Relaxed structures: TaNb2N3

In TaNb2N3, one N atom in 12 (next to 6 Nb) was replaced by C, P or Se. All runs used one cell of 24 atoms, in which the atoms and the lattice relaxed.

C substituting for N (next to 6 Nb) in TaNb2N3 (P-6m2), 1 in 12, relaxed in PBEsol (VASP):
{"group": "P-6m2", "cell": {"a": 5.877, "c": 8.574}, "sites": [["C", "1b", 0, 0, 0.5], ["N", "2g", 0, 0, 0.1654], ["N", "3k", 0.0002, 0.5001, 0.5], ["N", "6n", 0.5008, 0.0015, 0.165], ["Nb", "2i", "2/3", "1/3", 0.3337], ["Nb", "6n", 0.1666, 0.3333, 0.334], ["Ta", "1e", "2/3", "1/3", 0], ["Ta", "3j", 0.1667, 0.3333, 0]]}

P substituting for N (next to 6 Nb) in TaNb2N3 (P-6m2), 1 in 12, relaxed in PBEsol (VASP):
{"group": "P-6m2", "cell": {"a": 5.937, "c": 8.7}, "sites": [["N", "2g", 0, 0, 0.1618], ["N", "3k", 0.0036, 0.5018, 0.5], ["N", "6n", 0.502, 0.004, 0.1623], ["Nb", "2i", "2/3", "1/3", 0.3339], ["Nb", "6n", 0.1735, 0.3471, 0.3267], ["P", "1b", 0, 0, 0.5], ["Ta", "1e", "2/3", "1/3", 0], ["Ta", "3j", 0.1657, 0.3314, 0]]}

Se substituting for N (next to 6 Nb) in TaNb2N3 (P-6m2), 1 in 12, relaxed in PBEsol (VASP):
{"group": "P-6m2", "cell": {"a": 5.958, "c": 8.747}, "sites": [["N", "2g", 0, 0, 0.1607], ["N", "3k", 0.0052, 0.5026, 0.5], ["N", "6n", 0.5014, 0.0029, 0.1614], ["Nb", "2i", "2/3", "1/3", 0.3339], ["Nb", "6n", 0.1759, 0.3517, 0.3235], ["Se", "1b", 0, 0, 0.5], ["Ta", "1e", "2/3", "1/3", 0], ["Ta", "3j", 0.1654, 0.3308, 0]]}
